Monoclinic Ta5NbC6 from first principles

The starting structure is that of TaC (Fm-3m), with 1/6 of the Ta replaced by Nb in one ordered arrangement.

How was it computed?
The geometry is from PBEsol (GPAW, 500 eV cutoff) under symmetry constraints. Values from the machine-learned potential PET-OMat-S follow a separate relaxation.

Computing times, on virtual CPUs of a shared server
Method | k-points | One run
PBEsol (GPAW) | 6×10×4 | 2.7 min on 6 CPUs
TPSS (VASP) | 6×10×4 | not given
PET-OMat-S | n/a | under 1 s on 1 CPU
One run is the wall time to compute the 12-atom cell from scratch, at fixed geometry with those k-points, plus any analysis of its bands, orbitals and charges, which differs between methods.

The density of states is a broadened average over interpolated bands, and can be 20% or more from the value at the Fermi level itself. The formation energy's elemental references include diamond-cubic C.

Where are the atoms?
The crystal is monoclinic (P2/m). Its primitive cell in extended XYZ format, in Å:
12
Lattice="5.4473 0 -0.0007 0 3.1398 0 -0.001 0 7.6941" pbc="T T T"
C 1.806 0 5.136
C 4.548 1.57 5.134
C 3.641 0 2.557
C 2.724 1.57 0
C 0.898 1.57 2.56
C 0 0 0
Nb 2.723 1.57 3.847
Ta 3.623 0 6.398
Ta 0.912 1.57 6.416
Ta 0 0 3.847
Ta 4.534 1.57 1.277
Ta 1.823 0 1.295

What is known of its stability?
At 0 K, PET-OMat-S finds no imaginary vibration in a supercell of 48 atoms.

What does the calculation predict?
Property | PBEsol | PET-OMat-S
Formation energy (eV/atom) | −0.672 | −0.622
Bulk modulus (GPa) | n/a | 312
Density of states within 0.4 eV of E_F (states/eV per atom) | 0.32 | n/a